Relaxed structures: GaAl3P2Sb2

The amount of Te in GaAl3P2Sb2 was varied, by putting it in place of one P atom (next to 1 Al and 3 Ga) in cells of 32 and 16 atoms. In each cell the atoms and the lattice relaxed.

Te substituting for P (next to 1 Al and 3 Ga) in GaAl3P2Sb2 (R3m), 12.5% Te, relaxed in PBE (VASP):
{"group": "R3m", "cell": {"a": 8.424, "c": 40.744}, "sites": [["Al", "3a", 0, 0, 0.0023], ["Al", "3a", 0, 0, 0.4949], ["Al", "3a", 0, 0, 0.7572], ["Al", "9b", 0.0024, 0.5012, 0.9997], ["Al", "9b", 0.0026, 0.5013, 0.4992], ["Al", "9b", 0.1673, 0.3346, 0.0911], ["Ga", "3a", 0, 0, 0.2416], ["Ga", "9b", 0.1868, 0.3737, 0.5777], ["P", "3a", 0, 0, 0.8158], ["P", "9b", 0.0009, 0.5004, 0.558], ["P", "9b", 0.0015, 0.5008, 0.8163], ["Sb", "3a", 0, 0, 0.0674], ["Sb", "3a", 0, 0, 0.3078], ["Sb", "9b", 0.0004, 0.5002, 0.0657], ["Sb", "9b", 0.1686, 0.3372, 0.6431], ["Te", "3a", 0, 0, 0.5608]]}

Te substituting for P (next to 1 Al and 3 Ga) in GaAl3P2Sb2 (R3m), 25% Te, relaxed in PBE (VASP):
16
Lattice="2.1086 3.6522 0 -2.1086 3.6522 0 0 2.4348 28.0356" pbc="T T T"
Al 0 7.304 0.111
P 0 7.304 2.491
Ga 0 4.87 3.164
Sb 0 4.87 5.859
Al 0 2.435 6.843
Sb 0 2.435 9.536
Al 0 7.304 10.541
P 0 7.304 12.948
Al 0 4.87 13.524
Te 0 4.87 16.244
Ga 0 2.435 17.587
Sb 0 2.435 20.386
Al 0 7.304 21.399
Sb 0 7.304 24.076
Al 0 4.87 25.092
P 0 4.87 27.476
